Relaxed structures: AuBSi

In AuBSi, every Au atom was replaced by Cu or Ag. Each began in the structure of AuBSi, and the atoms and the lattice relaxed within its symmetry.

AuBSi (P63/mmc), unstable to distortion according to a learned potential, relaxed in PBEsol (VASP) (doubtful):
{"group": "P6_3/mmc", "cell": {"a": 3.447, "c": 7.997}, "sites": [["Au", "2a", 0, 0, 0], ["B", "2c", "1/3", "2/3", 0.25], ["Si", "2d", "1/3", "2/3", 0.75]]}

CuBSi (P63/mmc), unstable to distortion according to a learned potential, relaxed in PBEsol (VASP):
{"group": "P6_3/mmc", "cell": {"a": 3.401, "c": 6.968}, "sites": [["B", "2c", "1/3", "2/3", 0.25], ["Cu", "2a", 0, 0, 0], ["Si", "2d", "1/3", "2/3", 0.75]]}

CuBSi (P63/mmc), held on the lattice of AuBSi, relaxed in PBEsol (VASP) (doubtful):
{"group": "P6_3/mmc", "cell": {"a": 3.447, "c": 7.997}, "sites": [["B", "2c", "1/3", "2/3", 0.25], ["Cu", "2a", 0, 0, 0], ["Si", "2d", "1/3", "2/3", 0.75]]}
